Nb3Mo3RuRh (Pmm2)

This crystal was built from Nb3Mo3RuIr (Pmm2; itself made from Mo6RuIr by substitution) by replacing Ir by Rh.

We optimised the atoms and lattice with plane-wave r2SCAN in our DFT code, keeping the symmetry. For comparison we relaxed it with the hybrid HSE06 (our DFT code), PBEsol (our DFT code) and the machine-learned potential PET-OMat-S.

Computing times, on virtual CPUs of a shared Intel Xeon server
Method | k-points | One run
r2SCAN (our DFT code) | 8×8×8 | 1.9 min on 2 CPUs
r2SCAN (VASP) | 8×8×8 | not given
PBEsol (our DFT code) | 8×8×8 | 2.7 min on 1 CPU
r2SCAN+SOC (our DFT code) | 8×8×8 | 4.6 min on 4 CPUs
HSE06 (our DFT code) | 7×7×7 | 1.8 min on 8 CPUs
HSEsol (our DFT code) | 7×7×7 | 2.1 min on 8 CPUs
PET-OMat-S | n/a | under 1 s on 1 CPU
One run is the wall time to compute the 8-atom cell from scratch, at fixed geometry with those k-points, plus any analysis of its bands, orbitals and charges, which differs between methods.

HSE06 tends to make a metal's bands too wide and its moments too large, so a GGA is often nearer to measurement. The density of states is a broadened average over interpolated bands, and can be 20% or more from the value at the Fermi level itself.

The crystal is orthorhombic (Pmm2). Its primitive cell in extended XYZ format, in Å:
8
Lattice="5.058 0 0 0 5.0398 0 0 0 5.047" pbc="T T T"
Nb 1.261 0 2.507
Nb 0 2.52 3.789
Nb 3.797 0 2.507
Mo 2.529 3.783 0.024
Mo 2.529 1.257 0.024
Mo 0 2.52 1.259
Ru 0 0 5.01
Rh 2.529 2.52 2.544

At 0 K, PBEsol finds an imaginary vibration in a supercell of 64 atoms, which may only come from too few k-points.

Property | r2SCAN | HSE06 | PBEsol | PET-OMat-S
Formation energy (eV/atom) | −0.128 | −0.151 | −0.116 | −0.113
Volume per atom (Å³) | 16.08 | 15.84 | 15.76 | 16.33
Bulk modulus (GPa) | n/a | n/a | 253 | 224
Density of states at E_F (states/eV per atom) | 0.98 | 0.76 | 1.01 | n/a
Shear modulus (GPa) | n/a | n/a | 94 | 98
Debye temperature from elasticity (K) | n/a | n/a | 406 | 415
Highest phonon at Γ (cm⁻¹) | n/a | n/a | 314 | 320

It has no band gap in r2SCAN, and the states at the Fermi level are mainly Mo d and Nb d. It has none in HSE06 or HSEsol either.